Crystal record: Zr3SiGe2N8 (C2)

This crystal was modelled from Zr3Ge3N8 (C2; itself made from Ge3N4 by substitution) by replacing 33.3% of the Ge by Si in an ordered pattern.

How was it computed?
We optimised the atoms and lattice with plane-wave PBE in GPAW, keeping the symmetry. We then ran the hybrid PBE0@PBE (GPAW) on the result. For comparison we relaxed it with the machine-learned potential PET-OMat-S+D3(BJ).

Computing times, on virtual CPUs of a shared server
Method | k-points | One run
PBE (GPAW) | 5×5×5 | 3.3 min on 8 CPUs
GLLB-SC (GPAW) | 5×5×5 | 7.1 min on 2 CPUs
PBE0@PBE (GPAW) | 3×3×3 | 6.3 min on 4 CPUs
PET-OMat-S+D3(BJ) | n/a | under 1 s on 1 CPU
One run is the wall time to compute the 14-atom cell from scratch, at fixed geometry with those k-points, plus any analysis of its bands, orbitals and charges, which differs between methods.

A machine-learned potential finds that this structure, once disturbed, distorts and gains at least 83 meV per atom.

Where are the atoms?
Monoclinic, C2 (No. 5), with a = 9.687 Å, b = 7.487 Å, c = 6.829 Å, β = 133.7°
N 4c (0.225, 0.531, 0.236), 4c (0.481, 0.247, 0.272), 4c (0.215, 0.963, 0.205), 4c (0.023, 0.277, 0.800)
Si 2a (0, 0.407, 0)
Ge 4c (0.234, 0.743, 0.092)
Zr 4c (0.081, 0.005, 0.330), 2b (0, 0.560, 1/2)

What is known of its stability?
At 0 K, PET-OMat-S+D3(BJ) finds it unstable, with imaginary vibration at the zone centre (down to 36i cm⁻¹).

What does the calculation predict?
Property | Method and value
Band gap (eV) | PBE gives 1.57, PBE0@PBE gives 3.51
Formation energy (eV/atom) | PBE gives −0.752, PET-OMat-S+D3(BJ) gives −0.936
Volume per atom (Å³) | PBE gives 12.79, PET-OMat-S+D3(BJ) gives 12.43
Harmonic-mean electron mass (m_e) | PBE gives 0.597
Harmonic-mean hole mass (m_e) | PBE gives 0.88

In PBE the gap is direct; the valence edge is mainly N p; the conduction edge is mainly Zr d.